Relaxed structures from a DFT study of Ru on In's site in InAs (F-43m)

They can include metastable forms and reference structures, such as a clean host or a free molecule. Learned potentials proposed many of the starting structures, and made any amorphous part.

A periodic cell (As27In26Ru, charge -1), relaxed in r2SCAN+rVV10:
54
Lattice="9.1235 0 -9.1235 0 9.1235 -9.1235 9.1235 9.1235 0" pbc="T T T"
In 12.142 12.095 -18.191
As 16.934 16.93 -16.945
As 10.596 10.426 -16.759
As 13.694 13.707 -16.744
In 9.111 6.169 -15.258
In 6.15 9.121 -15.267
In 12.202 9.136 -15.161
In 9.178 12.101 -15.215
In 15.209 12.195 -15.207
In 12.179 15.206 -15.195
As 10.661 7.592 -13.67
As 7.606 10.639 -13.676
As 13.683 10.685 -13.686
As 10.637 13.706 -13.674
As 16.745 13.706 -13.691
As 13.687 16.761 -13.684
In 9.131 9.118 -12.158
In 6.086 12.172 -12.156
In 12.168 12.195 -12.156
In 15.195 15.205 -12.17
In 12.139 6.041 -12.139
In 12.1 18.243 -12.099
As 13.669 7.589 -10.662
As 7.601 13.706 -10.651
As 10.628 4.486 -10.629
As 7.609 7.587 -10.636
As 16.77 10.389 -10.613
As 4.566 10.636 -10.638
As 10.642 10.652 -10.641
As 13.681 13.705 -10.614
As 10.421 16.929 -10.439
In 15.24 12.083 -9.169
Ru 9.124 0.165 -9.123
In 9.124 6.045 -9.123
In 2.982 6.171 -9.129
In 15.259 6.162 -9.113
In 6.087 9.117 -9.114
In 12.16 9.115 -9.13
In 9.124 12.191 -9.123
As 7.62 4.486 -7.616
As 4.572 7.595 -7.583
As 10.637 7.585 -7.609
As 13.679 10.635 -7.607
As 7.605 10.652 -7.604
As 10.646 13.705 -7.596
In 3.042 3.051 -6.084
In 6.106 6.041 -6.109
In 9.116 9.115 -6.086
As 4.562 4.557 -4.56
As 7.586 7.586 -4.579
As 10.642 10.636 -4.571
In 6.034 9.121 -3.094
In 9.142 6.16 -2.995
In 9.076 12.089 -3.018

A periodic cell (As27In26Ru, charge -1, atomic moments summing to 1.5 μB), relaxed in r2SCAN+rVV10:
54
Lattice="9.1235 0 -9.1235 0 9.1235 -9.1235 9.1235 9.1235 0" pbc="T T T"
In 12.122 12.143 -18.206
As 10.502 10.512 -16.859
As 16.895 16.808 -16.884
As 13.681 13.694 -16.727
In 6.158 9.124 -15.272
In 12.122 9.179 -15.243
In 9.165 12.149 -15.24
In 15.194 12.172 -15.198
In 12.181 15.222 -15.192
As 10.653 7.601 -13.699
As 7.62 10.647 -13.693
As 13.684 10.641 -13.685
As 10.65 13.695 -13.687
As 16.716 13.698 -13.685
As 13.684 16.786 -13.685
In 12.171 6.093 -12.163
In 9.132 9.114 -12.172
In 6.079 12.153 -12.165
In 12.175 12.173 -12.172
In 15.188 15.224 -12.175
In 15.247 9.177 -12.127
In 18.207 12.153 -12.133
In 9.138 15.225 -12.132
As 10.648 4.555 -10.65
As 7.603 7.601 -10.642
As 13.705 7.603 -10.65
As 4.549 10.645 -10.628
As 10.649 10.64 -10.648
As 7.599 13.669 -10.649
As 13.685 13.696 -10.642
As 16.863 10.52 -10.518
As 10.477 16.811 -10.481
In 15.246 12.145 -9.16
In 9.123 6.067 -9.123
In 6.073 9.115 -9.115
In 12.175 9.114 -9.13
In 9.126 12.162 -9.12
In 6.121 15.226 -9.11
In 12.129 15.228 -9.127
Ru 9.117 18.23 -9.127
As 7.597 4.556 -7.597
As 4.544 7.603 -7.592
As 10.641 7.6 -7.606
As 7.597 10.64 -7.598
As 13.7 10.642 -7.619
As 10.652 13.666 -7.592
In 3.053 3.027 -6.075
In 6.081 6.094 -6.078
In 9.117 9.115 -6.073
In 9.115 15.224 -6.11
As 4.563 4.556 -4.56
As 10.627 10.648 -4.552
As 7.597 7.602 -4.545
In 2.967 0.002 -2.97

A periodic cell (As27In26Ru, charge +1), relaxed in r2SCAN+rVV10:
54
Lattice="9.1235 0 -9.1235 0 9.1235 -9.1235 9.1235 9.1235 0" pbc="T T T"
As 10.478 10.488 -16.896
As 16.837 16.858 -16.841
As 13.676 13.671 -16.73
In 9.141 6.109 -15.212
As 10.646 7.612 -13.676
As 7.607 10.639 -13.668
As 13.685 10.659 -13.685
As 10.641 13.67 -13.694
As 16.729 13.674 -13.679
As 13.684 16.718 -13.686
In 6.088 6.079 -12.158
In 12.159 12.164 -12.158
In 9.127 9.123 -12.149
As 10.642 4.576 -10.645
As 7.603 7.6 -10.645
As 13.673 7.612 -10.644
As 4.582 10.641 -10.64
As 10.641 10.647 -10.641
As 7.613 13.689 -10.634
As 13.69 13.674 -10.64
As 16.886 10.496 -10.478
As 10.535 16.858 -10.528
In 6.103 3.023 -9.088
In 3.035 6.109 -9.099
In 9.123 6.096 -9.123
In 6.1 9.123 -9.12
In 12.147 9.122 -9.123
In 9.125 12.161 -9.12
Ru 9.118 18.187 -9.128
As 7.602 4.575 -7.603
As 4.575 7.612 -7.599
As 10.642 7.599 -7.602
As 7.606 10.645 -7.603
As 13.664 10.64 -7.606
As 10.636 13.689 -7.609
In 6.086 0.041 -6.085
In 9.093 3.018 -6.109
In 3.039 3.064 -6.082
In 6.075 6.085 -6.067
In 12.16 6.078 -6.087
In 3.019 9.123 -6.106
In 9.123 9.121 -6.092
In 6.09 12.165 -6.088
As 4.563 4.557 -4.559
As 7.603 7.609 -4.566
As 10.641 10.64 -4.578
In 3.054 6.085 -3.051
In 3.041 0.041 -3.035
In 0.031 3.021 -3.016
In 6.09 3.063 -3.036
In 9.113 6.104 -3.03
In 6.106 9.121 -3.015
In 3.017 3.021 -0.034
In 6.091 6.106 -0.018

A periodic cell (As27In26Ru, charge -3), relaxed in r2SCAN+rVV10:
54
Lattice="9.1235 0 -9.1235 0 9.1235 -9.1235 9.1235 9.1235 0" pbc="T T T"
In 12.089 12.122 -18.144
As 16.965 16.826 -16.956
As 10.468 10.457 -16.888
As 13.674 13.699 -16.736
In 12.089 9.195 -15.264
In 9.226 12.125 -15.267
In 15.324 18.2 -15.323
In 15.163 12.17 -15.192
In 12.196 15.217 -15.183
As 10.633 7.573 -13.724
As 7.619 10.647 -13.724
As 13.666 10.613 -13.706
As 10.652 13.696 -13.701
As 16.69 13.702 -13.691
As 13.677 16.825 -13.69
In 12.153 6.095 -12.151
In 9.126 9.107 -12.197
In 6.064 12.126 -12.174
In 12.185 12.168 -12.202
In 15.161 15.222 -12.194
In 15.244 9.194 -12.142
In 18.142 12.147 -12.13
In 9.168 15.21 -12.114
In 12.031 18.202 -12.056
As 10.638 4.526 -10.652
As 10.654 10.628 -10.661
As 7.587 13.652 -10.665
As 13.67 13.702 -10.657
As 7.592 7.596 -10.648
As 13.73 7.581 -10.65
As 4.509 10.642 -10.628
As 16.85 10.492 -10.54
As 10.382 16.832 -10.427
Ru 18.21 9.159 -9.152
In 15.256 12.14 -9.228
In 12.071 15.22 -9.18
In 9.118 6.051 -9.126
In 6.039 9.108 -9.119
In 12.198 9.108 -9.14
In 9.121 12.156 -9.127
In 6.156 15.219 -9.079
As 7.596 4.525 -7.604
As 4.502 7.58 -7.614
As 10.643 7.598 -7.609
As 7.581 10.629 -7.599
As 13.728 10.643 -7.632
As 10.651 13.65 -7.587
In 6.083 6.098 -6.104
In 9.109 9.109 -6.06
In 12.179 12.123 -6.079
In 9.064 15.209 -6.144
As 4.558 4.556 -4.566
As 7.599 7.577 -4.534
As 10.614 10.651 -4.534

A periodic cell (As27In26Ru, charge -3, atomic moments summing to 1.5 μB), relaxed in r2SCAN+rVV10:
54
Lattice="9.1235 0 -9.1235 0 9.1235 -9.1235 9.1235 9.1235 0" pbc="T T T"
In 12.136 12.1 -18.175
In 15.279 15.281 -18.163
As 16.912 16.938 -16.92
As 10.549 10.503 -16.817
As 13.69 13.688 -16.743
In 18.163 15.285 -15.279
In 15.265 18.175 -15.262
In 12.14 9.18 -15.229
In 9.193 12.098 -15.227
In 15.188 12.182 -15.185
In 12.178 15.177 -15.195
As 10.643 7.588 -13.707
As 7.588 10.637 -13.693
As 13.684 10.632 -13.686
As 10.632 13.688 -13.682
As 16.745 13.69 -13.685
As 13.687 16.723 -13.684
In 9.129 9.118 -12.182
In 12.185 12.181 -12.182
In 15.197 15.179 -12.173
In 12.146 6.083 -12.144
In 15.227 9.176 -12.141
In 18.178 12.088 -12.133
In 6.097 12.174 -12.145
In 9.207 15.278 -12.097
In 12.105 18.173 -12.109
As 4.546 10.637 -10.658
As 10.641 4.502 -10.647
As 7.606 7.587 -10.64
As 13.707 7.586 -10.642
As 10.647 10.644 -10.644
As 7.605 13.725 -10.643
As 13.683 13.69 -10.623
As 16.825 10.479 -10.545
As 10.446 16.936 -10.464
In 15.239 12.092 -9.191
In 12.086 15.286 -9.207
Ru 9.131 0.129 -9.118
In 9.124 6.032 -9.121
In 6.061 9.12 -9.12
In 12.187 9.117 -9.124
In 9.126 12.197 -9.121
As 7.601 4.503 -7.6
As 4.537 7.589 -7.605
As 10.642 7.583 -7.605
As 7.6 10.644 -7.601
As 13.696 10.639 -7.587
As 10.645 13.727 -7.6
In 6.1 6.084 -6.1
In 9.12 9.116 -6.062
In 12.156 12.178 -6.092
As 4.564 4.566 -4.558
As 10.658 10.638 -4.555
As 7.602 7.587 -4.54

A periodic cell (As27In26Ru, charge -2, atomic moments summing to 0.7 μB), relaxed in r2SCAN+rVV10:
54
Lattice="9.1235 0 -9.1235 0 9.1235 -9.1235 9.1235 9.1235 0" pbc="T T T"
In 12.127 12.111 -18.163
In 15.264 15.256 -18.209
As 16.949 16.873 -16.947
As 10.548 10.475 -16.795
As 13.685 13.704 -16.73
In 18.21 15.257 -15.256
In 15.301 18.222 -15.291
In 12.151 9.164 -15.202
In 9.197 12.123 -15.22
In 15.187 12.184 -15.19
In 12.186 15.213 -15.182
As 10.652 7.582 -13.688
As 7.614 10.639 -13.689
As 13.68 10.648 -13.683
As 10.645 13.706 -13.675
As 16.724 13.704 -13.683
As 13.683 16.793 -13.68
In 9.133 9.11 -12.168
In 15.208 9.161 -12.162
In 6.079 12.145 -12.154
In 12.179 12.184 -12.17
In 15.181 15.213 -12.176
In 12.145 6.058 -12.138
In 18.169 12.11 -12.131
In 9.156 15.253 -12.108
In 12.065 18.222 -12.069
As 13.695 7.583 -10.653
As 7.591 13.685 -10.651
As 10.633 4.497 -10.634
As 7.604 7.588 -10.634
As 16.817 10.45 -10.559
As 4.541 10.634 -10.624
As 10.647 10.645 -10.643
As 13.679 13.705 -10.626
As 10.405 16.873 -10.425
In 15.244 12.105 -9.192
Ru 9.126 0.103 -9.114
In 9.121 6.037 -9.118
In 6.069 9.111 -9.106
In 12.174 9.107 -9.131
In 9.122 12.182 -9.118
In 12.094 15.26 -9.148
As 7.605 4.5 -7.603
As 4.543 7.587 -7.587
As 10.636 7.586 -7.605
As 7.595 10.645 -7.594
As 13.697 10.634 -7.613
As 10.651 13.682 -7.583
In 6.094 6.063 -6.097
In 9.109 9.108 -6.069
In 12.168 12.147 -6.076
As 4.561 4.548 -4.555
As 7.588 7.582 -4.55
As 10.627 10.637 -4.55

A periodic cell (As27In26Ru, charge -2, atomic moments summing to 2.2 μB), relaxed in r2SCAN+rVV10:
54
Lattice="9.1235 0 -9.1235 0 9.1235 -9.1235 9.1235 9.1235 0" pbc="T T T"
In 12.112 12.101 -18.2
In 15.238 15.253 -18.179
As 10.492 10.492 -16.873
As 16.822 16.856 -16.822
As 13.669 13.665 -16.738
In 12.114 9.185 -15.252
In 9.168 12.102 -15.252
In 15.19 12.174 -15.187
In 12.16 15.175 -15.2
In 18.183 15.253 -15.236
In 15.223 18.209 -15.22
As 10.641 7.603 -13.7
As 7.588 10.647 -13.686
As 13.68 10.63 -13.681
As 10.622 13.667 -13.691
As 16.739 13.666 -13.669
As 13.683 16.7 -13.68
In 12.157 6.099 -12.155
In 9.12 9.121 -12.175
In 12.175 12.175 -12.173
In 15.204 15.177 -12.157
In 15.249 9.185 -12.108
In 18.201 12.101 -12.109
In 6.098 12.188 -12.144
In 9.182 15.253 -12.119
In 12.145 18.21 -12.14
As 4.558 10.646 -10.651
As 10.649 4.538 -10.649
As 7.604 7.591 -10.638
As 13.697 7.602 -10.638
As 10.642 10.642 -10.641
As 7.606 13.723 -10.63
As 13.692 13.668 -10.621
As 16.868 10.495 -10.49
As 10.543 16.858 -10.539
In 15.252 12.104 -9.159
In 12.125 15.254 -9.175
In 9.12 6.046 -9.117
In 6.069 9.121 -9.119
In 12.174 9.12 -9.115
In 9.124 12.185 -9.119
Ru 9.118 18.191 -9.12
As 7.59 4.538 -7.587
As 4.545 7.602 -7.598
As 10.636 7.589 -7.6
As 7.601 10.644 -7.598
As 13.683 10.647 -7.586
As 10.634 13.722 -7.604
In 3.025 3.064 -6.089
In 6.087 6.099 -6.076
In 9.121 9.12 -6.062
As 4.559 4.568 -4.556
As 10.652 10.645 -4.554
As 7.601 7.604 -4.535

A periodic cell (As27In26Ru, atomic moments summing to 0.7 μB), relaxed in r2SCAN+rVV10:
54
Lattice="9.1235 0 -9.1235 0 9.1235 -9.1235 9.1235 9.1235 0" pbc="T T T"
As 16.871 16.881 -16.883
As 10.543 10.463 -16.821
As 13.688 13.694 -16.736
In 9.13 6.141 -15.229
In 12.171 9.141 -15.196
In 9.147 12.123 -15.218
In 15.212 12.182 -15.211
In 12.172 15.209 -15.202
As 10.659 7.605 -13.671
As 7.613 10.64 -13.667
As 13.683 10.678 -13.686
As 10.642 13.695 -13.681
As 16.736 13.693 -13.687
As 13.688 16.743 -13.683
In 6.081 6.084 -12.162
In 15.19 9.13 -12.181
In 6.091 12.177 -12.155
In 12.162 12.183 -12.154
In 9.131 9.116 -12.149
As 13.668 7.602 -10.66
As 10.638 4.523 -10.637
As 7.611 7.589 -10.635
As 16.819 10.447 -10.554
As 4.578 10.638 -10.634
As 10.641 10.651 -10.64
As 7.606 13.701 -10.644
As 13.684 13.694 -10.626
As 10.487 16.88 -10.5
Ru 9.12 0.033 -9.127
In 3.011 6.143 -9.109
In 9.124 6.057 -9.122
In 15.23 6.135 -9.132
In 6.097 9.116 -9.115
In 12.15 9.114 -9.129
In 3.023 12.119 -9.104
In 15.229 12.115 -9.129
In 9.124 12.18 -9.123
As 7.611 4.523 -7.606
As 4.575 7.606 -7.585
As 10.637 7.587 -7.609
As 13.667 10.635 -7.609
As 7.606 10.651 -7.606
As 10.64 13.7 -7.602
In 6.117 0.028 -6.11
In 3.039 3.057 -6.084
In 6.09 6.057 -6.089
In 9.117 9.115 -6.096
As 4.563 4.551 -4.559
As 7.587 7.601 -4.578
As 10.637 10.637 -4.58
In 3.011 0.027 -3.008
In 3.033 6.057 -3.034
In 9.121 6.134 -3.022
In 9.112 12.117 -3.02

A periodic cell (As64In63Ru, atomic moments summing to 0.7 μB), relaxed in r2SCAN+rVV10:
128
Lattice="-12.1647 0 12.1647 0 12.1647 12.1647 -12.1647 12.1647 0" pbc="T T T"
In -2.989 0.013 2.993
In -9.128 6.092 3.037
In -3.03 6.054 3.029
In -6.078 9.114 3.041
In -12.161 9.185 3.004
In -12.144 15.142 3.005
As -4.559 4.551 4.559
As -7.6 7.597 4.564
As -10.631 10.644 4.568
As -13.675 13.677 4.567
In -6.082 0 6.082
In -6.083 6.072 6.081
In -15.198 9.128 6.085
In -9.124 9.113 6.087
In -3.043 9.111 6.073
In -12.155 12.156 6.088
In -6.083 12.166 6.081
In -15.2 15.205 6.082
In -9.117 15.211 6.092
As -7.605 4.551 7.604
As -10.643 7.589 7.611
As -4.565 7.596 7.599
As -13.678 10.642 7.612
As -7.603 10.639 7.601
As -16.723 13.683 7.606
As -10.642 13.686 7.606
As -13.681 16.728 7.605
In -9.136 6.054 9.133
In -3.038 6.091 9.126
In -18.247 9.129 9.133
In -12.163 9.113 9.129
In -6.09 9.111 9.121
In -15.201 12.163 9.128
In -9.122 12.162 9.122
In -18.248 15.204 9.129
In -12.161 15.208 9.127
In -6.085 15.208 9.124
In -9.129 18.263 9.134
In -9.173 0.012 9.172
As -13.679 7.589 10.65
As -7.613 7.588 10.642
As -10.643 10.641 10.643
As -4.569 10.643 10.627
As -13.683 13.687 10.646
As -7.606 13.685 10.643
As -16.723 16.728 10.646
As -10.648 16.733 10.649
As -13.684 19.782 10.643
As -10.653 4.519 10.652
As -16.717 10.642 10.652
As -19.764 13.676 10.654
In -3.004 15.14 12.148
Ru -12.169 0.054 12.161
In -12.165 6.054 12.164
In -15.199 9.113 12.166
In -9.129 9.113 12.163
In -21.33 9.187 12.172
In -2.997 9.189 12.154
In -18.242 12.156 12.175
In -12.164 12.162 12.165
In -6.086 12.156 12.155
In -21.328 15.14 12.183
In -15.202 15.208 12.168
In -9.126 15.207 12.163
In -18.246 18.248 12.17
In -12.164 18.265 12.165
As -13.518 22.967 13.524
As -22.897 13.489 13.6
As -13.676 4.519 13.677
As -16.718 7.59 13.687
As -10.649 7.588 13.68
As -19.763 10.646 13.7
As -13.685 10.641 13.686
As -7.611 10.641 13.678
As -16.723 13.686 13.686
As -10.646 13.686 13.683
As -4.566 13.675 13.677
As -19.787 16.7 13.682
As -13.68 16.733 13.681
As -7.606 16.729 13.684
As -16.699 19.8 13.671
As -10.645 19.785 13.686
In -12.165 9.113 15.2
In -6.079 9.131 15.198
In -21.279 12.174 15.218
In -15.207 12.162 15.207
In -9.127 12.163 15.201
In -18.239 15.21 15.21
In -12.166 15.208 15.203
In -6.082 15.205 15.199
In -21.286 18.245 15.206
In -15.196 18.262 15.198
As -13.685 7.588 16.717
As -16.728 10.639 16.726
As -10.65 10.641 16.718
As -19.761 13.7 16.733
As -13.686 13.686 16.723
As -7.605 13.683 16.724
As -22.809 16.702 16.708
As -16.718 16.743 16.722
As -10.646 16.729 16.724
As -19.763 19.773 16.727
As -13.675 19.797 16.705
As -16.697 22.817 16.701
In -9.128 9.13 18.247
In -12.174 12.156 18.241
In -15.207 15.208 18.242
In -9.129 15.205 18.246
In -24.321 18.249 18.247
In -12.172 18.248 18.247
In -18.244 18.252 18.249
As -13.7 10.643 19.758
As -16.733 13.696 19.76
As -10.652 13.676 19.762
As -19.769 16.743 19.778
As -13.683 16.702 19.786
As -22.819 19.799 19.793
As -16.726 19.771 19.771
As -19.793 22.817 19.795
In -12.17 9.188 21.328
In -15.216 12.172 21.275
In -12.183 15.143 21.321
In -15.204 18.241 21.29
As -16.705 16.701 22.813
As -19.791 19.799 22.822
As -13.598 13.496 22.89
As -22.972 22.969 22.973
In -18.247 18.247 24.323

A periodic cell (As64In63Ru, charge +1), relaxed in r2SCAN+rVV10:
128
Lattice="-12.1647 0 12.1647 0 12.1647 12.1647 -12.1647 12.1647 0" pbc="T T T"
Ru -0.002 0.002 0
In -3.013 3.014 0.025
In -6.081 6.084 0.006
In -9.148 9.158 0.018
In -3.018 0.023 3.016
In -0.023 3.014 3.011
In -6.088 3.052 3.047
In -9.121 6.089 3.045
In -3.048 6.09 3.049
In -6.08 9.125 3.048
In -12.149 9.157 3.017
In -9.152 12.152 3.012
As -4.563 4.565 4.563
As -7.602 7.607 4.563
As -10.647 10.653 4.568
As -13.684 13.685 4.568
In -6.082 0.008 6.082
In -9.119 3.051 6.079
In -3.045 3.051 6.086
In -12.161 6.084 6.084
In -6.082 6.087 6.083
In -0.004 6.084 6.082
In -15.204 9.129 6.083
In -9.119 9.125 6.084
In -3.045 9.124 6.082
In -12.164 12.169 6.094
In -6.081 12.167 6.084
In -9.126 15.208 6.08
As -7.601 4.565 7.603
As -10.646 7.608 7.603
As -4.562 7.606 7.603
As -13.687 10.645 7.605
As -7.604 10.652 7.604
As -16.724 13.686 7.604
As -10.641 13.692 7.604
As -13.683 16.729 7.606
In -9.146 0.023 9.149
In -6.077 3.051 9.119
In -15.203 6.08 9.128
In -9.117 6.091 9.117
In -3.042 6.089 9.122
In -18.246 9.128 9.126
In -12.165 9.129 9.127
In -6.084 9.124 9.118
In -15.203 12.169 9.126
In -9.127 12.169 9.127
In -12.164 15.208 9.127
In -6.08 15.208 9.127
In -12.142 3.015 9.153
In -0.014 9.157 9.15
In -3.012 12.15 9.154
As -10.645 4.573 10.645
As -13.687 7.606 10.642
As -7.603 7.608 10.646
As -16.723 10.645 10.642
As -10.644 10.647 10.645
As -4.57 10.652 10.647
As -19.759 13.686 10.646
As -13.684 13.689 10.645
As -7.605 13.692 10.642
As -16.722 16.73 10.646
As -10.641 16.732 10.642
As -13.681 19.771 10.649
In -9.152 3.015 12.141
In -3.016 9.158 12.148
In -12.165 6.095 12.165
In -6.083 6.085 12.161
In -15.203 9.129 12.165
In -9.127 9.128 12.165
In -18.234 12.169 12.166
In -12.164 12.168 12.165
In -6.095 12.169 12.165
In -15.201 15.209 12.166
In -9.127 15.208 12.165
In -12.164 18.245 12.166
As -22.953 13.542 13.539
As -13.543 22.956 13.544
As -13.684 4.573 13.685
As -16.725 7.609 13.684
As -10.642 7.606 13.688
As -13.684 10.647 13.685
As -7.606 10.645 13.688
As -19.759 10.653 13.684
As -16.723 13.693 13.688
As -10.644 13.688 13.686
As -4.571 13.686 13.685
As -19.788 16.708 13.677
As -13.687 16.731 13.689
As -7.607 16.73 13.684
As -16.708 19.79 13.681
As -10.647 19.771 13.683
In -9.127 6.08 15.202
In -12.164 9.129 15.204
In -6.083 9.128 15.204
In -15.202 12.169 15.204
In -9.126 12.169 15.205
In -18.249 15.208 15.203
In -12.165 15.208 15.204
In -15.205 18.253 15.205
As -13.683 7.608 16.726
As -10.641 10.645 16.725
As -16.723 10.652 16.726
As -19.786 13.684 16.708
As -13.687 13.692 16.727
As -7.604 13.687 16.726
As -22.816 16.707 16.705
As -16.727 16.729 16.728
As -10.646 16.73 16.724
As -19.768 19.767 16.724
As -13.682 19.79 16.71
As -16.708 22.815 16.708
In -9.124 9.128 18.247
In -12.164 12.168 18.237
In -18.247 18.25 18.247
In -15.204 15.208 18.25
As -13.682 10.651 19.762
As -16.706 13.685 19.789
As -10.644 13.685 19.761
As -19.766 16.728 19.767
As -13.678 16.708 19.789
As -22.812 19.789 19.785
As -16.724 19.767 19.769
As -19.785 22.814 19.786
In -21.288 18.253 21.29
As -16.705 16.707 22.817
As -19.784 19.79 22.814
As -13.54 13.544 22.954
As -22.95 22.958 22.953

A periodic cell (As64In63Ru, atomic moments summing to 0.7 μB), relaxed in r2SCAN+rVV10:
128
Lattice="-12.1647 0 12.1647 0 12.1647 12.1647 -12.1647 12.1647 0" pbc="T T T"
Ru -0.008 0.005 0.005
In -9.164 9.176 0.009
In -3.001 0.004 3.004
In -3.03 6.053 3.031
In -6.074 9.107 3.04
In -12.16 9.169 3.008
In -12.148 15.157 3.015
As -4.56 4.551 4.56
As -7.601 7.595 4.563
As -10.635 10.644 4.571
As -13.679 13.679 4.567
In -6.081 0 6.082
In -6.083 6.069 6.082
In -15.206 9.128 6.079
In -9.124 9.106 6.091
In -3.041 9.106 6.073
In -12.161 12.16 6.091
In -6.083 12.158 6.082
In -15.204 15.202 6.085
In -12.161 18.249 6.088
As -7.605 4.551 7.604
As -10.647 7.587 7.614
As -4.564 7.594 7.6
As -13.684 10.637 7.608
As -7.606 10.64 7.606
As -16.724 13.68 7.605
As -10.642 13.689 7.606
As -13.683 16.726 7.604
In -9.133 6.053 9.134
In -3.04 6.084 9.125
In -18.252 9.129 9.124
In -12.166 9.115 9.13
In -6.09 9.106 9.124
In -15.204 12.162 9.126
In -9.127 12.164 9.128
In -18.245 15.202 9.125
In -12.163 15.209 9.128
In -6.086 15.213 9.125
In -9.162 0.007 9.162
As -13.681 7.588 10.648
As -7.613 7.588 10.647
As -16.722 10.638 10.646
As -10.646 10.639 10.647
As -4.569 10.644 10.634
As -19.762 13.679 10.649
As -13.685 13.686 10.645
As -7.605 13.688 10.643
As -16.725 16.726 10.645
As -10.643 16.735 10.644
As -13.685 19.775 10.643
As -10.653 4.525 10.653
In -12.164 6.06 12.165
In -15.199 9.116 12.163
In -9.129 9.115 12.166
In -3.005 9.17 12.157
In -18.24 12.16 12.169
In -12.164 12.165 12.165
In -6.089 12.158 12.161
In -21.312 15.16 12.179
In -15.202 15.209 12.166
In -9.127 15.208 12.164
In -3.012 15.155 12.151
In -18.241 18.249 12.166
In -6.088 18.249 12.163
In -12.165 18.258 12.164
As -13.541 22.946 13.542
As -22.934 13.536 13.552
As -13.675 4.525 13.676
As -16.714 7.587 13.682
As -10.646 7.589 13.682
As -19.759 10.646 13.695
As -13.682 10.64 13.683
As -7.606 10.636 13.684
As -16.723 13.689 13.687
As -10.643 13.684 13.686
As -4.565 13.676 13.68
As -19.776 16.715 13.683
As -13.685 16.734 13.685
As -7.604 16.724 13.684
As -16.708 19.796 13.674
As -10.646 19.775 13.686
In -12.162 9.115 15.2
In -6.075 9.128 15.206
In -21.31 12.171 15.185
In -15.202 12.164 15.202
In -9.125 12.16 15.204
In -18.241 15.215 15.206
In -12.166 15.208 15.202
In -6.083 15.201 15.203
In -21.284 18.244 15.207
In -9.126 18.249 15.203
In -15.2 18.268 15.199
As -13.681 7.588 16.715
As -16.723 10.641 16.723
As -10.643 10.636 16.722
As -19.776 13.689 16.717
As -13.686 13.688 16.724
As -7.604 13.679 16.724
As -22.809 16.714 16.715
As -16.722 16.745 16.721
As -10.645 16.725 16.725
As -19.767 19.773 16.725
As -13.676 19.796 16.71
As -16.707 22.817 16.708
In -12.167 12.158 18.238
In -15.206 15.214 18.24
In -9.125 15.202 18.244
In -12.167 18.249 18.241
In -18.246 18.258 18.247
In -21.286 15.215 18.254
In -21.285 21.293 18.252
As -13.694 10.644 19.758
As -16.717 13.689 19.775
As -10.649 13.679 19.761
As -19.77 16.745 19.773
As -13.683 16.715 19.776
As -22.818 19.799 19.787
As -16.725 19.773 19.77
As -19.786 22.819 19.787
In -12.171 9.174 21.326
In -15.185 12.17 21.307
In -12.178 15.161 21.31
In -15.207 18.243 21.287
In -21.293 18.269 21.296
As -16.713 16.712 22.813
As -19.788 19.801 22.822
As -13.552 13.537 22.929
As -22.958 22.962 22.957

A periodic cell (As27In26Ru, charge +1), relaxed in HSE06:
54
Lattice="9.1235 0 -9.1235 0 9.1235 -9.1235 9.1235 9.1235 0" pbc="T T T"
As 10.478 10.488 -16.896
As 16.837 16.858 -16.841
As 13.676 13.671 -16.73
In 9.141 6.109 -15.212
As 10.646 7.612 -13.676
As 7.607 10.639 -13.668
As 13.685 10.659 -13.685
As 10.641 13.67 -13.694
As 16.729 13.674 -13.679
As 13.684 16.718 -13.686
In 6.088 6.079 -12.158
In 12.159 12.164 -12.158
In 9.127 9.123 -12.149
As 10.642 4.576 -10.645
As 7.603 7.6 -10.645
As 13.673 7.612 -10.644
As 4.582 10.641 -10.64
As 10.641 10.647 -10.641
As 7.613 13.689 -10.634
As 13.69 13.674 -10.64
As 16.886 10.496 -10.478
As 10.535 16.858 -10.528
In 6.103 3.023 -9.088
In 3.035 6.109 -9.099
In 9.123 6.096 -9.123
In 6.1 9.123 -9.12
In 12.147 9.122 -9.123
In 9.125 12.161 -9.12
Ru 9.118 18.187 -9.128
As 7.602 4.575 -7.603
As 4.575 7.612 -7.599
As 10.642 7.599 -7.602
As 7.606 10.645 -7.603
As 13.664 10.64 -7.606
As 10.636 13.689 -7.609
In 6.086 0.041 -6.085
In 9.093 3.018 -6.109
In 3.039 3.064 -6.082
In 6.075 6.085 -6.067
In 12.16 6.078 -6.087
In 3.019 9.123 -6.106
In 9.123 9.121 -6.092
In 6.09 12.165 -6.088
As 4.563 4.557 -4.559
As 7.603 7.609 -4.566
As 10.641 10.64 -4.578
In 3.054 6.085 -3.051
In 3.041 0.041 -3.035
In 0.031 3.021 -3.016
In 6.09 3.063 -3.036
In 9.113 6.104 -3.03
In 6.106 9.121 -3.015
In 3.017 3.021 -0.034
In 6.091 6.106 -0.018

A periodic cell (As27In26Ru, net moment 1 μB), relaxed in HSE06:
54
Lattice="9.1235 0 -9.1235 0 9.1235 -9.1235 9.1235 9.1235 0" pbc="T T T"
As 16.869 16.88 -16.881
As 10.561 10.464 -16.802
As 13.69 13.695 -16.742
In 9.13 6.142 -15.233
In 12.174 9.137 -15.193
In 9.151 12.118 -15.224
In 15.209 12.184 -15.208
In 12.172 15.205 -15.201
As 10.657 7.605 -13.671
As 7.613 10.643 -13.672
As 13.685 10.673 -13.685
As 10.634 13.696 -13.679
As 16.743 13.693 -13.688
As 13.687 16.748 -13.684
In 9.13 9.118 -12.152
In 6.088 12.173 -12.157
In 12.164 12.184 -12.158
In 15.202 15.204 -12.164
As 13.669 7.601 -10.659
As 10.638 4.524 -10.636
As 7.608 7.588 -10.638
As 16.806 10.445 -10.569
As 4.573 10.641 -10.633
As 10.643 10.653 -10.642
As 7.605 13.701 -10.645
As 13.683 13.693 -10.621
As 10.488 16.879 -10.503
Ru 9.121 0.043 -9.126
In 3.008 6.144 -9.11
In 9.124 6.058 -9.121
In 15.234 6.137 -9.132
In 6.094 9.117 -9.116
In 12.153 9.115 -9.129
In 3.017 12.115 -9.099
In 15.236 12.111 -9.132
In 9.123 12.179 -9.123
As 7.612 4.524 -7.605
As 4.574 7.606 -7.588
As 10.64 7.588 -7.606
As 13.671 10.638 -7.609
As 7.604 10.653 -7.603
As 10.641 13.7 -7.602
In 6.119 0.029 -6.113
In 3.038 3.053 -6.085
In 6.09 6.059 -6.091
In 9.118 9.116 -6.093
As 4.563 4.553 -4.56
As 7.589 7.6 -4.577
As 10.637 10.639 -4.576
In 6.065 9.125 -3.059
In 3.009 0.028 -3.006
In 3.031 6.058 -3.033
In 9.12 6.135 -3.017
In 9.11 12.113 -3.014
